EuAu4Sn2 (I4/mcm)

The starting structure is that of CaNi4Sn2 (I4/mcm), with Ca replaced by Eu, and Ni replaced by Au.

Method
VASP relaxed the atoms and the lattice in PBE+U, with PBE PAW potentials (Sn_d, Eu, Au), a 520 eV cutoff, Gaussian smearing of 0.1 eV, U = 6 eV on Eu f and 4×4×4 k-points along the computed cell's own vectors. The spins are collinear and spin–orbit coupling is left out, so no moment has an orbital part. An atom's moment is the part within a sphere round it, so the atoms' moments needn't add up to the cell's. In a test, a search of spin orders like the one below ended with antiparallel spins for three in four known antiferromagnets, and with parallel ones for seven in eight ferromagnets.

Computing times, on virtual CPUs of a shared Intel Xeon server
Method | k-points | Work | Runs | Total CPU time
PBE+U (VASP) | 4×4×4 | 1 cell of 14 atoms, relaxed | 6 | 31 h
A total includes any relaxation, mostly from another method's geometry, and further runs for band edges, spin states, other properties or references, whose cells and meshes can differ.

A machine-learned potential finds that the relaxed structure, once disturbed, distorts and gains about 6 meV per atom or more. The PBE+U formation energy is against the pure elements, each relaxed by the same method, and has no fitted corrections. In a test on known compounds, such values lay typically 0.05 eV per atom from measured enthalpies, and over 0.18 in one case of ten. It doesn't show whether the crystal is stable against other compounds.

Structure
The crystal is tetragonal, I4/mcm (No. 140), with a = 8.745 Å, c = 8.684 Å. These and the sites are of the conventional cell, and the computed one has 14 atoms.

Element | Site | Position | Spin moment in PBE+U (μB)
Sn | 8h | 0.1466, 0.3534, 0 | −0.01
Eu | 4a | 0, 0, 1/4 | 6.75
Au | 16l | 0.3494, 0.1506, 0.1642 | −0.01

Results
Net spin moment of the 14-atom cell: PBE+U gives 14.17 μB
Formation energy: PBE+U gives −0.373 eV/atom
Volume: PBE+U gives 23.72 Å³ per atom

In PBE+U the state given has parallel spins, and no gap or one of under 0.1 eV. Its spins started with sizes of 7 μB on Eu. The crystal was first relaxed from a start with parallel spins, and two other patterns of signs were then tried at that geometry. The first state is the one given. The nearest other had antiparallel spins that cancel, and lay within 1 meV per atom of Eu of it, above or below. So small a difference leaves the true order open. The relaxation kept the symmetry of the atoms and their starting spins. Any distortions of under 0.02 Å were then averaged out.